Relaxed structures: La2O3

Superlattices of La2O3 and Y2O3 were built with (0001) interfaces. Each has n planes of La and then n of Y, and n was varied. Each stands free: its atoms and lattice relaxed, so the two kinds of layer share one in-plane lattice. The two pure crystals are given unstrained, in the same structure.

LaYO3 (P3m1), 1 + 1 superlattice, relaxed in PBE (VASP):
{"group": "P3m1", "cell": {"a": 3.812, "c": 6.047}, "sites": [["La", "1c", "2/3", "1/3", 0.2317], ["O", "1a", 0, 0, 0.9999], ["O", "1b", "1/3", "2/3", 0.3674], ["O", "1c", "2/3", "1/3", 0.6645], ["Y", "1b", "1/3", "2/3", 0.7366]]}

LaYO3 (P-3m1), 2 + 2 superlattice, relaxed in PBE (VASP):
{"group": "P-3m1", "cell": {"a": 3.815, "c": 12.032}, "sites": [["La", "2d", "1/3", "2/3", 0.8684], ["O", "1a", 0, 0, 0], ["O", "1b", 0, 0, 0.5], ["O", "2d", "1/3", "2/3", 0.1917], ["O", "2d", "1/3", "2/3", 0.6627], ["Y", "2d", "1/3", "2/3", 0.3831]]}
